Relaxed structures: K2Se

Hydrostatic pressure was applied to K2Se. The atoms and the lattice relaxed at each pressure.

K2Se (Fm-3m), at 1 GPa, relaxed in PBEsol (Quantum ESPRESSO):
{"group": "Fm-3m", "cell": {"a": 7.459}, "sites": [["K", "8c", 0.25, 0.25, 0.25], ["Se", "4a", 0, 0, 0]]}

K2Se (Fm-3m), at 1 GPa, relaxed in PBE (VASP):
{"group": "Fm-3m", "cell": {"a": 7.609}, "sites": [["K", "8c", 0.25, 0.25, 0.25], ["Se", "4a", 0, 0, 0]]}

K2Se (Fm-3m), at 2 GPa, relaxed in PBEsol (Quantum ESPRESSO):
{"group": "Fm-3m", "cell": {"a": 7.358}, "sites": [["K", "8c", 0.25, 0.25, 0.25], ["Se", "4a", 0, 0, 0]]}

K2Se (Fm-3m), at 2 GPa, relaxed in PBE (VASP):
{"group": "Fm-3m", "cell": {"a": 7.496}, "sites": [["K", "8c", 0.25, 0.25, 0.25], ["Se", "4a", 0, 0, 0]]}

K2Se (Fm-3m), at 4 GPa, relaxed in PBEsol (Quantum ESPRESSO):
{"group": "Fm-3m", "cell": {"a": 7.199}, "sites": [["K", "8c", 0.25, 0.25, 0.25], ["Se", "4a", 0, 0, 0]]}

K2Se (Fm-3m), at 4 GPa, relaxed in PBE (VASP):
{"group": "Fm-3m", "cell": {"a": 7.32}, "sites": [["K", "8c", 0.25, 0.25, 0.25], ["Se", "4a", 0, 0, 0]]}
